Monoclinic SrCaHg4Bi4 from first principles

This crystal was modelled from SrCaCd4Sb4 (P2/m; itself made from CaCd2As2 by substitution) by replacing Sb by Bi, then replacing Cd by Hg.

How was it computed?
Structure relaxed by PBEsol in the program VASP.

Computing times, on virtual CPUs of a shared server
Method | k-points | One run
PBEsol (VASP) | 4×6×4 | 4.1 min on 2 CPUs
r2SCAN (VASP) | 4×6×4 | 4.5 min on 8 CPUs
One run is the wall time to compute the 10-atom cell from scratch, at fixed geometry with those k-points, plus any analysis of its bands, orbitals and charges, which differs between methods.

An atom moved by 1.6 Å as the cell relaxed, so its bonds may not be those that it was built with. The cell's proportions changed by 80% as it relaxed. The density of states is a broadened average over interpolated bands, and can be 20% or more from the value at the Fermi level itself.

What does the calculation predict?
Property | PBEsol
Formation energy (eV/atom) | −0.389
Volume per atom (Å³) | 27.64
Density of states at E_F (states/eV per atom) | 0.36

It has no band gap in PBEsol. With 5×8×5 k-points in place of 4×6×4, PBEsol gives a density of states at E_F of 0.39 states/eV per atom. The machine-learned potential SevenNet-l3i5 has no result, as it relaxes the crystal to another structure.

Where are the atoms?
The crystal is monoclinic, P2/m (No. 10), with a = 6.498 Å, b = 5.265 Å, c = 8.369 Å, β = 105.1°. Its sites are Ca 1h (1/2, 1/2, 1/2); Sr 1a (0, 0, 0); Hg 2m (0.196, 0, 0.408), 2n (0.317, 1/2, 0.099); Bi 2m (0.583, 0, 0.211), 2n (0.083, 1/2, 0.707).